Relaxed structures: GeSb2Se4

In a sheet of GeSb2Se4, one Sb atom in 8 (site 2 of 2) was replaced by Sn or Bi. All runs used one cell of 28 atoms, in which the atoms and the in-plane lattice relaxed.

A sheet of GeSb2Se4, relaxed in vdW-DF-cx (SIESTA):
28
Lattice="8.0325 0 0 -4.0163 6.9564 0 0 0 23.4193" pbc="T T F"
Se 0 0 6.406
Se 4.016 0 6.406
Se -2.008 3.478 6.406
Se 2.008 3.478 6.406
Sb 2.008 1.159 8.005
Sb 6.024 1.159 8.005
Sb 0 4.638 8.005
Sb 4.016 4.638 8.005
Se 0 2.319 9.943
Se 4.016 2.319 9.943
Se -2.008 5.797 9.943
Se 2.008 5.797 9.943
Sb 0 0 11.855
Sb 4.016 0 11.855
Sb -2.008 3.478 11.855
Sb 2.008 3.478 11.855
Se 2.008 1.159 13.482
Se 6.024 1.159 13.482
Se 0 4.638 13.482
Se 4.016 4.638 13.482
Ge 0 2.319 15.743
Ge 4.016 2.319 15.743
Ge -2.008 5.797 15.743
Ge 2.008 5.797 15.743
Se 0 0 17.052
Se 4.016 0 17.052
Se -2.008 3.478 17.052
Se 2.008 3.478 17.052

Sn substituting for Sb (site 2 of 2) in a sheet of GeSb2Se4, 1 in 8, spin-polarized, relaxed in rev-vdW-DF2 (VASP):
28
Lattice="7.962 0 0 -3.981 6.8953 0 0 0 23.4193" pbc="T T F"
Se -1.991 3.448 6.429
Se 1.991 3.502 6.436
Se 0.047 6.868 6.436
Se 3.934 6.868 6.436
Sn 1.991 1.149 8.035
Sb 5.972 1.133 8.007
Sb 0.014 4.605 8.007
Sb 3.967 4.605 8.007
Se -0.008 2.303 10.016
Se 3.989 2.303 10.016
Se -1.991 5.737 10.016
Se 1.991 5.746 9.972
Sb -1.991 3.448 11.775
Sb 1.991 3.457 11.89
Sb 0.008 6.891 11.89
Sb 3.973 6.891 11.89
Se 1.991 1.149 13.516
Se 5.972 1.14 13.512
Se 0.008 4.601 13.512
Se 3.973 4.601 13.512
Ge -0.002 2.3 15.692
Ge 3.983 2.3 15.692
Ge -1.991 5.744 15.692
Ge 1.991 5.746 15.655
Se 0.001 0 16.971
Se 3.98 0 16.971
Se -1.991 3.448 16.992
Se 1.991 3.447 16.971

Sn substituting for Sb (site 2 of 2) in a sheet of GeSb2Se4, 1 in 8, spin-polarized, relaxed in vdW-DF-cx (SIESTA):
28
Lattice="8.0213 0 0 -4.0107 6.9467 0 0 0 23.4193" pbc="T T F"
Se -2.005 3.473 6.391
Se 2.005 3.523 6.4
Se 0.043 6.922 6.4
Se 3.968 6.922 6.4
Sb 6.016 1.142 7.981
Sn 2.005 1.158 8.02
Sb 0.013 4.639 7.981
Sb 3.997 4.639 7.981
Se -0.005 2.319 10.003
Se 4.016 2.319 10.003
Se -2.005 5.783 10.003
Se 2.005 5.789 9.958
Sb -2.005 3.473 11.775
Sb 2.005 3.481 11.876
Sb 0.007 6.943 11.876
Sb 4.004 6.943 11.876
Se 2.005 1.158 13.513
Se 6.016 1.15 13.51
Se 0.006 4.635 13.51
Se 4.004 4.635 13.51
Ge -0.001 2.316 15.724
Ge 4.012 2.316 15.724
Ge -2.005 5.788 15.724
Ge 2.005 5.789 15.689
Se 4.011 0 17.024
Se 8.021 0 17.024
Se -2.005 3.473 17.041
Se 2.005 3.474 17.024

Bi substituting for Sb (site 2 of 2) in a sheet of GeSb2Se4, 1 in 8, relaxed in rev-vdW-DF2 (VASP):
28
Lattice="7.9981 0 0 -3.9991 6.9266 0 0 0 23.4193" pbc="T T F"
Se -2 3.463 6.444
Se 2 3.53 6.429
Se 0.057 6.893 6.429
Se 3.942 6.893 6.429
Sb 5.999 1.142 8.016
Sb 0.01 4.624 8.016
Sb 3.989 4.624 8.016
Bi 2 1.154 8.068
Se -0.014 2.317 9.988
Se 4.013 2.317 9.988
Se -2 5.756 9.988
Se 2 5.772 9.952
Sb 0.003 0.002 11.857
Sb 3.996 0.002 11.857
Sb 2 3.459 11.857
Sb -2 3.463 11.952
Se 5.999 1.146 13.498
Se 2 1.154 13.472
Se 0.007 4.622 13.498
Se 3.992 4.622 13.498
Ge -0.003 2.311 15.695
Ge 4.002 2.311 15.695
Ge -2 5.768 15.695
Ge 2 5.772 15.698
Se -2 3.463 16.981
Se 2 3.465 16.975
Se 0.001 6.926 16.975
Se 3.998 6.926 16.975

Bi substituting for Sb (site 2 of 2) in a sheet of GeSb2Se4, 1 in 8, relaxed in vdW-DF-cx (SIESTA):
28
Lattice="8.0517 0 0 -4.0258 6.9729 0 0 0 23.4193" pbc="T T F"
Se -2.013 3.486 6.403
Se 2.013 3.543 6.393
Se 0.049 6.945 6.393
Se 3.977 6.945 6.393
Bi 2.013 1.162 8.046
Sb 6.039 1.153 7.991
Sb 0.008 4.653 7.991
Sb 4.018 4.653 7.991
Se 2.013 5.811 9.939
Se -0.014 2.332 9.969
Se 4.039 2.332 9.969
Se -2.013 5.795 9.969
Sb 0.002 0.001 11.847
Sb 4.023 0.001 11.847
Sb 2.013 3.484 11.847
Sb -2.013 3.486 11.933
Se 2.013 1.162 13.471
Se 6.039 1.153 13.495
Se 0.008 4.653 13.495
Se 4.018 4.653 13.495
Ge -0.004 2.327 15.732
Ge 4.03 2.327 15.732
Ge -2.013 5.806 15.732
Ge 2.013 5.811 15.735
Se 4.027 0 17.032
Se 8.051 0 17.032
Se -2.013 3.486 17.041
Se 2.013 3.487 17.032
